Relaxed structures: Y6CoSn2

One point defect at a time was put into Y6CoSn2: Sn vacancy; Y-on-Sn antisite. The perfect cell has 27 atoms. Its lattice was held, and the atoms relaxed.

Y6CoSn2 (P31m), relaxed in r2SCAN:
{"group": "P31m", "cell": {"a": 8.279, "c": 4.125}, "sites": [["Co", "1a", 0, 0, 0.0001], ["Sn", "2b", "1/3", "2/3", 0.4999], ["Y", "3c", 0, 0.2342, 0.5], ["Y", "3c", 0, 0.5965, 0]]}

Y6CoSn2 (P31m), relaxed in PBEsol:
{"group": "P31m", "cell": {"a": 8.22, "c": 4.003}, "sites": [["Co", "1a", 0, 0, 0.9999], ["Sn", "2b", "1/3", "2/3", 0.5001], ["Y", "3c", 0, 0.4029, 0], ["Y", "3c", 0, 0.7652, 0.5]]}

Y6CoSn2 (P31m), relaxed in r2SCAN+rVV10+SOC:
{"group": "P31m", "cell": {"a": 8.243, "c": 4.107}, "sites": [["Co", "1a", 0, 0, 0.9999], ["Sn", "2b", "1/3", "2/3", 0.5001], ["Y", "3c", 0, 0.4034, 0], ["Y", "3c", 0, 0.7655, 0.4999]]}

A neutral Sn vacancy in Y6CoSn2 (P31m), 27-atom cell, relaxed in r2SCAN:
{"group": "R3", "cell": {"a": 14.339, "c": 12.375}, "sites": [["Co", "9b", 0.0273, 0.6801, 0.9986], ["Sn", "3a", 0, 0, 0.5028], ["Sn", "3a", 0, 0, 0.8451], ["Sn", "9b", 0.0002, 0.3313, 0.499], ["Y", "9b", 0.0567, 0.196, 0.6691], ["Y", "9b", 0.0655, 0.1973, 0.3378], ["Y", "9b", 0.0722, 0.2127, 0.9923], ["Y", "9b", 0.1496, 0.7405, 0.5015], ["Y", "9b", 0.1568, 0.7472, 0.1757], ["Y", "9b", 0.1626, 0.7456, 0.8212]]}

A neutral Sn vacancy in Y6CoSn2 (P31m), 27-atom cell, relaxed in PBEsol:
{"group": "R3", "cell": {"a": 14.237, "c": 12.01}, "sites": [["Co", "9b", 0.0164, 0.6737, 0.9996], ["Sn", "3a", 0, 0, 0.4997], ["Sn", "3a", 0, 0, 0.8397], ["Sn", "9b", 0.0009, 0.3353, 0.1667], ["Y", "9b", 0.0592, 0.1953, 0.6684], ["Y", "9b", 0.0671, 0.1971, 0.3334], ["Y", "9b", 0.068, 0.2028, 0.9979], ["Y", "9b", 0.1536, 0.7436, 0.5018], ["Y", "9b", 0.1575, 0.7471, 0.8256], ["Y", "9b", 0.1577, 0.7466, 0.1715]]}

A neutral Sn vacancy in Y6CoSn2 (P31m), 27-atom cell, relaxed in r2SCAN+rVV10+SOC:
{"group": "R3", "cell": {"a": 14.278, "c": 12.322}, "sites": [["Co", "9b", 0.0265, 0.6794, 0.9987], ["Sn", "3a", 0, 0, 0.5032], ["Sn", "3a", 0, 0, 0.8443], ["Sn", "9b", 0.0005, 0.3315, 0.499], ["Y", "9b", 0.0573, 0.1964, 0.6692], ["Y", "9b", 0.0652, 0.1968, 0.3373], ["Y", "9b", 0.0715, 0.2116, 0.9928], ["Y", "9b", 0.1497, 0.7406, 0.5015], ["Y", "9b", 0.1571, 0.7475, 0.1756], ["Y", "9b", 0.1629, 0.7455, 0.8214]]}

A neutral Y-on-Sn antisite in Y6CoSn2 (P31m), 27-atom cell, relaxed in r2SCAN:
{"group": "R3", "cell": {"a": 14.339, "c": 12.375}, "sites": [["Co", "9b", 0.0419, 0.6789, 0.3346], ["Sn", "3a", 0, 0, 0.4691], ["Sn", "3a", 0, 0, 0.8523], ["Sn", "9b", 0.0078, 0.3376, 0.5], ["Y", "3a", 0, 0, 0.1785], ["Y", "9b", 0.0563, 0.2029, 0.0067], ["Y", "9b", 0.0579, 0.1853, 0.6662], ["Y", "9b", 0.0792, 0.2258, 0.3288], ["Y", "9b", 0.1494, 0.7454, 0.8305], ["Y", "9b", 0.1594, 0.743, 0.1452], ["Y", "9b", 0.1595, 0.7422, 0.5213]]}

A neutral Y-on-Sn antisite in Y6CoSn2 (P31m), 27-atom cell, relaxed in PBEsol:
{"group": "R3", "cell": {"a": 14.237, "c": 12.01}, "sites": [["Co", "9b", 0.0407, 0.6805, 0.3342], ["Sn", "3a", 0, 0, 0.4696], ["Sn", "3a", 0, 0, 0.8534], ["Sn", "9b", 0.0075, 0.3369, 0.5003], ["Y", "3a", 0, 0, 0.1763], ["Y", "9b", 0.057, 0.2024, 0.0065], ["Y", "9b", 0.0581, 0.1842, 0.6668], ["Y", "9b", 0.0794, 0.223, 0.3281], ["Y", "9b", 0.1494, 0.7459, 0.8309], ["Y", "9b", 0.1588, 0.7428, 0.5226], ["Y", "9b", 0.1595, 0.7435, 0.1443]]}

A neutral Y-on-Sn antisite in Y6CoSn2 (P31m), 27-atom cell, relaxed in r2SCAN+rVV10+SOC:
{"group": "R3", "cell": {"a": 14.278, "c": 12.322}, "sites": [["Co", "9b", 0.0421, 0.6791, 0.3346], ["Sn", "3a", 0, 0, 0.4694], ["Sn", "3a", 0, 0, 0.8521], ["Sn", "9b", 0.0077, 0.3375, 0.5], ["Y", "3a", 0, 0, 0.1784], ["Y", "9b", 0.0563, 0.2026, 0.0067], ["Y", "9b", 0.0573, 0.1848, 0.6661], ["Y", "9b", 0.0791, 0.2252, 0.3288], ["Y", "9b", 0.1495, 0.7457, 0.8307], ["Y", "9b", 0.1595, 0.7422, 0.5217], ["Y", "9b", 0.1595, 0.7434, 0.1448]]}
